Relaxed structures: FeNi3P2

One point defect at a time was put into FeNi3P2: P vacancy; P-on-Ni antisite (12-fold site); Ni vacancy (6-fold site). The perfect cell has 24 atoms. Its lattice was held, and the atoms relaxed.

FeNi3P2 (C2/c), relaxed in PBEsol (our DFT code):
{"group": "C2/c", "cell": {"a": 6.898, "b": 11.075, "c": 4.832, "beta": 134.47}, "sites": [["Fe", "4e", 0, 0.2498, 0.25], ["Ni", "4e", 0, 0.2497, 0.75], ["Ni", "8f", 0.2488, 0.4324, 0.2426], ["P", "8f", 0.2498, 0.3751, 0.7326]]}

FeNi3P2 (C2/c), relaxed in SG4 (VASP):
{"group": "C2/c", "cell": {"a": 6.884, "b": 11.109, "c": 4.824, "beta": 134.48}, "sites": [["Fe", "4e", 0, 0.2497, 0.25], ["Ni", "4e", 0, 0.2496, 0.75], ["Ni", "8f", 0.2482, 0.4322, 0.2408], ["P", "8f", 0.2497, 0.3753, 0.7331]]}

A neutral P vacancy in FeNi3P2 (C2/c), 24-atom cell, spin-polarized, relaxed in PBEsol (our DFT code):
23
Lattice="2.4161 -5.5373 2.4615 -2.4161 -5.5373 -2.4615 4.8323 0 -4.923" pbc="T T T"
Fe 2.422 -5.556 -6.172
Ni 3.665 -2.029 -4.971
P 3.685 -9.718 -4.916
Ni 3.606 -7.592 -4.925
P 1.231 -6.898 -4.929
P 3.56 -4.182 -4.923
Fe 2.402 -5.568 -3.68
Ni 4.834 -5.637 -3.688
Ni -0.038 -5.526 -3.705
Ni 3.683 -3.498 -2.651
Ni 1.248 -1.995 -2.56
Ni 3.701 -9.05 -2.453
P 1.263 -4.146 -2.505
P 3.501 -6.926 -2.42
Ni 1.163 -7.575 -2.318
Ni 0.019 -5.551 -1.224
Ni 4.796 -5.487 -1.234
Fe 2.453 -5.377 -1.162
P 1.308 -6.945 -0.035
P 1.172 -1.405 -0.012
Ni 1.299 -9.066 0.098
Ni 1.02 -3.541 0.145
Fe 2.453 -5.474 1.164

A neutral P vacancy in FeNi3P2 (C2/c), 24-atom cell, spin-polarized, relaxed in r2SCAN (our DFT code) (doubtful):
23
Lattice="2.4293 -5.539 2.4823 -2.4293 -5.539 -2.4823 4.8586 0 -4.9645" pbc="T T T"
Fe 2.448 -5.547 -6.225
P 1.257 -6.913 -4.989
P 3.593 -4.182 -4.968
Ni 3.738 -2.037 -5.017
P 3.663 -9.714 -4.892
Ni 3.599 -7.583 -4.911
Ni 4.871 -5.661 -3.714
Ni -0.045 -5.644 -3.731
Fe 2.409 -5.55 -3.718
Ni 1.116 -1.976 -2.764
Ni 3.768 -3.515 -2.699
P 1.201 -4.13 -2.622
Ni 3.697 -9.071 -2.51
P 3.517 -6.936 -2.498
P -1.221 -6.977 -2.423
Ni 1.201 -7.552 -2.268
Ni 4.822 -5.553 -1.254
Ni 0.043 -5.519 -1.225
Fe 2.488 -5.223 -1.159
P 1.296 -6.943 -0.031
Ni 1.352 -9.081 0.062
Ni 1.012 -3.548 0.321
Fe 2.489 -5.464 1.179

A neutral P-on-Ni antisite (12-fold site) in FeNi3P2 (C2/c), 24-atom cell, relaxed in PBEsol (our DFT code):
24
Lattice="2.4161 -5.5373 2.4615 -2.4161 -5.5373 -2.4615 4.8323 0 -4.923" pbc="T T T"
Fe 2.416 -5.259 -6.154
Ni 3.475 -7.475 -5.262
P 1.329 -6.725 -4.862
P 3.755 -4.07 -4.949
Ni 3.774 -1.938 -4.584
Ni 1.752 -3.517 -4.329
P 4.832 -6.49 -3.692
Ni 0 -5.264 -3.692
Fe 2.836 -5.635 -3.649
Ni 0.945 -7.439 -2.686
P 5.91 -4.07 -2.436
Ni 3.698 -3.437 -2.39
P 1.306 -4.1 -2.329
P 3.208 -7.234 -2.198
Ni 1.471 -1.902 -2.238
Ni 4.79 -5.553 -1.287
Ni 0.042 -5.553 -1.175
Fe 2.416 -5.512 -1.231
Ni 0.664 -9.054 -0.594
P 1.624 -7.234 -0.264
P 3.526 -4.1 -0.132
Ni 1.135 -3.437 -0.071
P 1.087 -1.188 -0.061
Fe 1.996 -5.635 1.188

A neutral P-on-Ni antisite (12-fold site) in FeNi3P2 (C2/c), 24-atom cell, relaxed in r2SCAN (our DFT code):
24
Lattice="2.4293 -5.539 2.4823 -2.4293 -5.539 -2.4823 4.8586 0 -4.9645" pbc="T T T"
Fe 2.429 -5.273 -6.206
Ni 3.507 -7.485 -5.316
P 3.762 -4.082 -4.998
P 1.35 -6.734 -4.891
Ni 3.781 -1.946 -4.613
Ni 1.764 -3.519 -4.348
P 4.859 -6.522 -3.723
Fe 2.872 -5.643 -3.684
Ni 0 -5.28 -3.723
Ni 0.994 -7.444 -2.697
P 1.317 -4.107 -2.359
P 5.955 -4.082 -2.448
Ni 3.727 -3.435 -2.383
Ni 1.436 -1.905 -2.267
P 3.289 -7.195 -2.176
Ni 4.828 -5.539 -1.252
Ni 0.03 -5.539 -1.231
Fe 2.429 -5.496 -1.241
Ni 0.665 -9.058 -0.616
P 1.569 -7.195 -0.306
P 3.542 -4.107 -0.123
Ni 1.131 -3.435 -0.099
P 1.079 -1.195 -0.074
Fe 1.987 -5.643 1.202

A neutral Ni vacancy (6-fold site) in FeNi3P2 (C2/c), 24-atom cell, relaxed in PBEsol (our DFT code) (doubtful: the result may have an error that comes from the set-up or the analysis):
23
Lattice="2.4161 -5.5373 2.4615 -2.4161 -5.5373 -2.4615 4.8323 0 -4.923" pbc="T T T"
Fe 2.419 -5.542 -6.158
P 3.706 -9.679 -4.91
P 1.288 -6.922 -4.918
P 3.552 -4.158 -4.927
Ni 3.619 -2.009 -4.945
Ni 3.608 -7.558 -4.838
Ni -0.008 -5.546 -3.701
Fe 2.416 -5.525 -3.692
Ni 4.84 -5.54 -3.691
Ni 3.602 -9.073 -2.467
P 3.531 -6.921 -2.456
P 1.263 -4.18 -2.459
Ni 3.667 -3.53 -2.507
Ni 1.218 -2.033 -2.468
Ni 0.001 -5.62 -1.235
Fe 2.432 -5.514 -1.225
Ni 4.834 -5.546 -1.233
Ni 1.112 -3.545 -0.081
P 1.32 -6.916 0.011
P 3.552 -4.057 -0.026
P 1.11 -1.391 -0.029
Ni 1.299 -9.068 0.117
Fe 2.429 -5.466 1.22

A neutral Ni vacancy (6-fold site) in FeNi3P2 (C2/c), 24-atom cell, relaxed in SG4 (VASP) (doubtful: the result may have an error that comes from the set-up or the analysis):
23
Lattice="2.412 -5.5547 2.4558 -2.412 -5.5547 -2.4558 4.824 0 -4.9117" pbc="T T T"
Fe 2.413 -5.554 -6.143
P 3.696 -9.708 -4.905
Ni 3.617 -7.58 -4.868
P 1.281 -6.947 -4.911
P 3.548 -4.17 -4.912
Ni 3.598 -2.014 -4.918
Ni -0.008 -5.572 -3.69
Fe 2.412 -5.556 -3.682
Ni 4.83 -5.568 -3.681
P 1.132 -9.615 -2.462
P 1.262 -4.188 -2.458
Ni 3.661 -3.542 -2.519
Ni 1.227 -2.036 -2.475
Ni 3.602 -9.101 -2.443
P 3.527 -6.946 -2.442
Ni 0.002 -5.621 -1.233
Fe 2.428 -5.522 -1.218
Ni 4.823 -5.544 -1.225
P 1.313 -6.943 0.003
Ni 1.113 -3.558 -0.043
P 1.112 -1.401 -0.019
Ni 1.289 -9.099 0.082
Fe 2.423 -5.504 1.221

A neutral Ni vacancy (6-fold site) in FeNi3P2 (C2/c), 24-atom cell, relaxed in r2SCAN (our DFT code) (doubtful: the result may have an error that comes from the set-up or the analysis):
23
Lattice="2.4293 -5.539 2.4823 -2.4293 -5.539 -2.4823 4.8586 0 -4.9645" pbc="T T T"
Fe 2.435 -5.564 -6.214
P 3.569 -4.165 -4.981
Ni 3.66 -2.015 -5.026
P 3.731 -9.693 -4.937
P 1.305 -6.912 -4.949
Ni 3.627 -7.57 -4.803
Ni -0.009 -5.526 -3.74
Fe 2.432 -5.505 -3.728
Ni 4.867 -5.506 -3.726
Ni 3.626 -9.07 -2.519
P 3.555 -6.913 -2.492
P 1.269 -4.195 -2.475
Ni 1.205 -2.045 -2.451
Ni 3.681 -3.523 -2.435
Ni -0.004 -5.635 -1.25
Fe 2.441 -5.55 -1.246
Ni 4.863 -5.578 -1.249
Ni 1.144 -3.536 -0.159
P 3.564 -4.091 -0.063
P 1.32 -6.904 0.022
P 1.115 -1.376 -0.05
Ni 1.284 -9.058 0.157
Fe 2.441 -5.445 1.222
